Computed properties of ZnSnPBi (I212121)

This crystal was built from ZnSnPAs (I212121; itself made from ZnSnP2 by substitution) by replacing As by Bi.

Method
We optimised the atoms and lattice with plane-wave PBEsol, keeping the symmetry. For comparison we relaxed it with the machine-learned potential MACE-MPA-0+D3(BJ) and r2SCAN.

Computing times, on virtual CPUs of a shared Intel Xeon (Granite Rapids) server
Method | k-points | One run
PBEsol | 6×6×6 | 2.9 min on 1 CPU
r2SCAN | 6×6×6 | 1.8 min on 1 CPU
MACE-MPA-0+D3(BJ) | n/a | under 1 s on 1 CPU
One run is the wall time to compute the 8-atom cell from scratch, at fixed geometry with those k-points, plus any analysis of its bands, orbitals and charges, which differs between methods.

The formation energy's elemental references include orthorhombic P.

Structure
{"space_group": "I212121 (No. 24)", "abc_angstrom": [5.874, 6.038, 12.427], "angles": [90, 90, 90], "sites": [["P", "4b", 0.25, 0.9935, 0], ["Zn", "4c", 0, 0.25, 0.4093], ["Bi", "4a", 0.8134, 0, 0.25], ["Sn", "4c", 0, 0.25, 0.8801]]}

Properties
Property | PBEsol | MACE-MPA-0+D3(BJ) | r2SCAN
Formation energy (eV/atom) | 0.022 | 0.032 | −0.039
Volume per atom (Å³) | 27.55 | 27.48 | 28.03
Bulk modulus (GPa) | 53 | 57 | n/a
Highest TO phonon at Γ (cm⁻¹) | 304 | 323 | n/a

It has no band gap in PBEsol.

Stability
At 0 K, PBEsol finds no imaginary vibration at the zone centre, though MACE-MPA-0+D3(BJ) finds a vibration that is very soft or unstable. In PBEsol it is unstable against its elements.